Relaxed structures: Sc2InAl3N6

One point defect at a time was put into Sc2InAl3N6: N vacancy (next to 2 Al, 2 In and 2 Sc); In-on-Al antisite (site 2 of 3). The perfect cell has 36 atoms. Its lattice was held, and the atoms relaxed.

A neutral N vacancy (next to 2 Al, 2 In and 2 Sc) in Sc2InAl3N6 (Cm), 36-atom cell, relaxed in r2SCAN (VASP):
35
Lattice="-4.5699 5.0529 0.023 -4.5699 -5.0529 -0.023 0 3.697 7.9452" pbc="T T T"
Sc -6.139 0.074 0.001
Sc -3.001 0.074 0.001
N -7.589 -1.273 0.756
N -1.551 -1.273 0.756
In -5.972 -2.631 1.279
In -3.168 -2.631 1.279
In -4.57 2.306 1.357
N -6.079 0.786 2.17
N -3.061 0.786 2.17
N -4.57 5.85 2.224
Al -7.615 -0.412 2.68
Al -1.525 -0.412 2.68
Al -4.57 -0.361 2.858
N -7.629 3.216 3.362
N -4.57 3.198 3.368
N -1.511 3.216 3.362
Al -6.113 1.806 3.959
Al -3.027 1.806 3.959
Al -4.57 6.829 4.012
N -7.611 0.562 4.574
N -4.57 0.555 4.578
N -1.529 0.562 4.574
Sc -7.598 4.089 5.274
Sc -4.57 4.105 5.27
Sc -1.542 4.089 5.274
N -6.088 2.612 5.961
N -3.052 2.612 5.961
N -4.57 7.668 5.97
Al -4.57 1.324 6.364
Al -7.618 1.355 6.442
Al -1.522 1.355 6.442
N -6.096 0.117 7.155
N -3.044 0.117 7.155
N -4.57 5.181 7.193
Sc -4.57 8.729 7.961

A neutral N vacancy (next to 2 Al, 2 In and 2 Sc) in Sc2InAl3N6 (Cm), 36-atom cell, relaxed in PBEsol (VASP):
35
Lattice="-4.572 5.0353 0.0025 -4.572 -5.0353 -0.0025 0 3.6523 7.8786" pbc="T T T"
N -7.591 -1.31 0.661
N -1.553 -1.31 0.661
In -5.97 -2.629 1.278
In -3.173 -2.629 1.278
In -4.572 2.285 1.339
N -6.088 0.76 2.143
N -3.056 0.76 2.143
N -4.572 5.806 2.176
Al -7.622 -0.428 2.685
Al -1.522 -0.428 2.685
Al -4.572 -0.382 2.828
N -7.615 3.193 3.32
N -4.572 3.19 3.319
N -1.529 3.193 3.32
Al -6.121 1.783 3.941
Al -3.023 1.783 3.941
Al -4.572 6.783 3.983
N -4.572 0.534 4.547
N -7.615 0.539 4.553
N -1.529 0.539 4.553
Sc -7.601 4.065 5.226
Sc -4.572 4.084 5.233
Sc -1.543 4.065 5.226
N -6.086 2.596 5.91
N -3.058 2.596 5.91
N -4.572 7.637 5.891
Al -4.572 1.305 6.332
Al -7.62 1.357 6.458
Al -1.524 1.357 6.458
N -6.092 0.076 7.113
N -3.052 0.076 7.113
N -4.572 5.117 7.133
Sc -6.147 3.735 7.875
Sc -2.997 3.735 7.875
Sc -4.572 8.671 7.87

A neutral In-on-Al antisite (site 2 of 3) in Sc2InAl3N6 (Cm), 36-atom cell, relaxed in r2SCAN (VASP):
36
Lattice="-4.5699 5.0529 0.023 -4.5699 -5.0529 -0.023 0 3.697 7.9452" pbc="T T T"
Sc -4.57 -5.051 -0.023
Sc -6.088 -0.002 0.007
Sc -3.052 -0.002 0.007
N -7.605 -1.339 0.564
N -1.535 -1.339 0.564
N -4.57 -1.237 0.801
In -6.097 -2.746 1.307
In -3.043 -2.746 1.307
In -4.57 2.326 1.345
N -4.57 5.758 2.107
N -6.107 0.823 2.179
N -3.033 0.823 2.179
Al -4.57 -0.362 2.652
Al -6.11 4.615 2.756
Al -3.03 4.615 2.756
N -4.57 3.228 3.348
N -7.486 3.283 3.312
N -1.654 3.283 3.312
In -4.57 -3.192 3.956
Al -6.069 1.807 3.989
Al -3.071 1.807 3.989
N -7.53 0.504 4.623
N -1.61 0.504 4.623
N -4.57 0.55 4.562
Sc -7.61 4.126 5.274
Sc -4.57 4.137 5.276
Sc -1.53 4.126 5.274
N -6.074 2.641 5.929
N -3.066 2.641 5.929
N -4.57 7.739 6.044
Al -4.57 1.35 6.423
Al -7.592 1.399 6.574
Al -1.548 1.399 6.574
N -6.079 0.132 7.168
N -3.061 0.132 7.168
N -4.57 5.162 7.193

A neutral In-on-Al antisite (site 2 of 3) in Sc2InAl3N6 (Cm), 36-atom cell, relaxed in PBEsol (VASP):
36
Lattice="-4.572 5.0353 0.0025 -4.572 -5.0353 -0.0025 0 3.6523 7.8786" pbc="T T T"
Sc -4.572 -5.028 -0.002
Sc -6.092 0.003 0.001
Sc -3.052 0.003 0.001
N -7.609 -1.316 0.592
N -1.535 -1.316 0.592
N -4.572 -1.264 0.718
In -7.614 2.287 1.311
In -4.572 2.304 1.323
In -1.53 2.287 1.311
N -4.572 5.731 2.07
N -6.103 0.804 2.157
N -3.041 0.804 2.157
Al -4.572 -0.393 2.646
Al -6.113 4.575 2.686
Al -3.031 4.575 2.686
N -4.572 3.196 3.315
N -7.511 3.266 3.268
N -1.633 3.266 3.268
Al -6.065 1.778 3.967
Al -3.079 1.778 3.967
In -4.572 6.865 3.953
N -4.572 0.524 4.547
N -7.533 0.479 4.601
N -1.611 0.479 4.601
Sc -7.618 4.097 5.224
Sc -4.572 4.108 5.218
Sc -1.526 4.097 5.224
N -6.083 2.626 5.88
N -3.061 2.626 5.88
N -4.572 7.7 5.983
Al -4.572 1.349 6.437
Al -7.597 1.37 6.523
Al -1.547 1.37 6.523
N -6.088 0.095 7.125
N -3.056 0.095 7.125
N -4.572 5.115 7.125
